Relaxed structures: Cd3BeS2Te2

In Cd3BeS2Te2, a fraction x of the Cd atoms was replaced by Zn. Every composition used one cell of 16 atoms with 6 of these sites, and the atoms and the lattice relaxed.

ZnCd5Be2S4Te4 (Cm), relaxed in PBEsol (VASP):
{"group": "Cm", "cell": {"a": 14.331, "b": 8.335, "c": 8.286, "beta": 124.48}, "sites": [["Be", "4b", 0.259, 0.2499, 0.4893], ["Cd", "2a", 0.008, 0.5, 0.9982], ["Cd", "2a", 0.4904, 0, 0.5042], ["Cd", "2a", 0.4921, 0.5, 0.506], ["Cd", "4b", 0.2442, 0.2476, 0.011], ["S", "2a", 0.1203, 0, 0.8791], ["S", "2a", 0.1287, 0.5, 0.8717], ["S", "4b", 0.3626, 0.25, 0.3864], ["Te", "2a", 0.1396, 0, 0.3808], ["Te", "2a", 0.1454, 0.5, 0.3969], ["Te", "4b", 0.3681, 0.2592, 0.8467], ["Zn", "2a", 0.0078, 0, 0.9962]]}

ZnCd5Be2S4Te4 (Cm), relaxed in r2SCAN (VASP):
{"group": "Cm", "cell": {"a": 14.451, "b": 8.413, "c": 8.359, "beta": 124.45}, "sites": [["Be", "4b", 0.2597, 0.2502, 0.4895], ["Cd", "2a", 0.0079, 0.5, 0.9984], ["Cd", "2a", 0.4909, 0, 0.5049], ["Cd", "2a", 0.4924, 0.5, 0.5062], ["Cd", "4b", 0.2439, 0.2476, 0.0109], ["S", "2a", 0.1199, 0, 0.8794], ["S", "2a", 0.1287, 0.5, 0.8721], ["S", "4b", 0.3626, 0.25, 0.3868], ["Te", "2a", 0.139, 0, 0.3793], ["Te", "2a", 0.1452, 0.5, 0.3962], ["Te", "4b", 0.3683, 0.2589, 0.8472], ["Zn", "2a", 0.007, 0, 0.9948]]}

Zn2CdBeS2Te2 (Pm), relaxed in HSE06 (VASP):
{"group": "Pm", "cell": {"a": 7.02, "b": 4.088, "c": 7.119, "beta": 109.46}, "sites": [["Be", "1b", 0.0304, 0.5, 0.5098], ["Cd", "1b", 0.4756, 0.5, 0.9876], ["S", "1a", 0.3692, 0, 0.1397], ["S", "1b", 0.3495, 0.5, 0.6029], ["Te", "1a", 0.8876, 0, 0.6152], ["Te", "1b", 0.8925, 0.5, 0.1491], ["Zn", "1a", 0.0209, 0, 0.0047], ["Zn", "1a", 0.4743, 0, 0.491]]}

Zn2CdBeS2Te2 (Pm), relaxed in PBEsol (VASP):
{"group": "Pm", "cell": {"a": 6.953, "b": 4.049, "c": 7.051, "beta": 109.45}, "sites": [["Be", "1b", 0.0297, 0.5, 0.51], ["Cd", "1b", 0.4747, 0.5, 0.9865], ["S", "1a", 0.3696, 0, 0.1409], ["S", "1b", 0.3511, 0.5, 0.6023], ["Te", "1a", 0.8863, 0, 0.6155], ["Te", "1b", 0.8922, 0.5, 0.1478], ["Zn", "1a", 0.0217, 0, 0.0046], ["Zn", "1a", 0.4748, 0, 0.4922]]}

Zn2CdBeS2Te2 (Pm), relaxed in r2SCAN (VASP):
{"group": "Pm", "cell": {"a": 7.003, "b": 4.082, "c": 7.107, "beta": 109.48}, "sites": [["Be", "1b", 0.0307, 0.5, 0.5092], ["Cd", "1b", 0.4741, 0.5, 0.9872], ["S", "1a", 0.3686, 0, 0.1416], ["S", "1b", 0.3513, 0.5, 0.6022], ["Te", "1a", 0.8869, 0, 0.6163], ["Te", "1b", 0.892, 0.5, 0.1468], ["Zn", "1a", 0.021, 0, 0.0047], ["Zn", "1a", 0.4753, 0, 0.492]]}

Zn5CdBe2S4Te4 (Cm), relaxed in PBEsol (VASP):
{"group": "Cm", "cell": {"a": 13.786, "b": 8.025, "c": 7.998, "beta": 124.82}, "sites": [["Be", "2a", 0.0094, 0.5, 0.491], ["Be", "2a", 0.0097, 0, 0.4886], ["Cd", "2a", 0.4919, 0, 0.0133], ["S", "2a", 0.1186, 0, 0.3798], ["S", "2a", 0.1244, 0.5, 0.3992], ["S", "4b", 0.3708, 0.2628, 0.8663], ["Te", "2a", 0.119, 0, 0.8573], ["Te", "2a", 0.1216, 0.5, 0.8537], ["Te", "4b", 0.3855, 0.25, 0.3857], ["Zn", "2a", 0.4924, 0.5, 0.0083], ["Zn", "4b", 0.2411, 0.2501, 0.5075], ["Zn", "4b", 0.2592, 0.25, 0.9948]]}

Zn5CdBe2S4Te4 (Cm), relaxed in r2SCAN (VASP):
{"group": "Cm", "cell": {"a": 13.877, "b": 8.089, "c": 8.053, "beta": 124.78}, "sites": [["Be", "2a", 0.0101, 0.5, 0.4919], ["Be", "2a", 0.0102, 0, 0.4887], ["Cd", "2a", 0.4912, 0, 0.0131], ["S", "2a", 0.1186, 0, 0.3796], ["S", "2a", 0.1245, 0.5, 0.3996], ["S", "4b", 0.3703, 0.2633, 0.8663], ["Te", "2a", 0.1199, 0, 0.858], ["Te", "2a", 0.1217, 0.5, 0.8546], ["Te", "4b", 0.3853, 0.25, 0.3849], ["Zn", "2a", 0.4922, 0.5, 0.0069], ["Zn", "4b", 0.2414, 0.2504, 0.5079], ["Zn", "4b", 0.2588, 0.2505, 0.9947]]}

Zn3BeS2Te2 (Pm), relaxed in HSE06 (VASP):
{"group": "Pm", "cell": {"a": 6.911, "b": 4.003, "c": 6.965, "beta": 109.77}, "sites": [["Be", "1b", 0.029, 0.5, 0.5104], ["S", "1a", 0.3795, 0, 0.1263], ["S", "1b", 0.3535, 0.5, 0.6185], ["Te", "1a", 0.8852, 0, 0.6131], ["Te", "1b", 0.8795, 0.5, 0.1431], ["Zn", "1a", 0.0244, 0, 0.0056], ["Zn", "1a", 0.4741, 0, 0.4921], ["Zn", "1b", 0.4749, 0.5, 0.9908]]}

Zn3BeS2Te2 (Pm), relaxed in PBEsol (VASP):
{"group": "Pm", "cell": {"a": 6.846, "b": 3.965, "c": 6.891, "beta": 109.71}, "sites": [["Be", "1b", 0.0286, 0.5, 0.5106], ["S", "1a", 0.3804, 0, 0.1266], ["S", "1b", 0.3552, 0.5, 0.6189], ["Te", "1a", 0.8837, 0, 0.6135], ["Te", "1b", 0.8785, 0.5, 0.1417], ["Zn", "1a", 0.0257, 0, 0.0062], ["Zn", "1a", 0.4737, 0, 0.4925], ["Zn", "1b", 0.4742, 0.5, 0.99]]}

Zn3BeS2Te2 (Pm), relaxed in r2SCAN (VASP):
{"group": "Pm", "cell": {"a": 6.89, "b": 3.994, "c": 6.94, "beta": 109.73}, "sites": [["Be", "1b", 0.0288, 0.5, 0.5102], ["S", "1a", 0.3795, 0, 0.1263], ["S", "1b", 0.3551, 0.5, 0.619], ["Te", "1a", 0.8839, 0, 0.6143], ["Te", "1b", 0.8787, 0.5, 0.1409], ["Zn", "1a", 0.0253, 0, 0.0063], ["Zn", "1a", 0.4741, 0, 0.4924], ["Zn", "1b", 0.4746, 0.5, 0.9906]]}
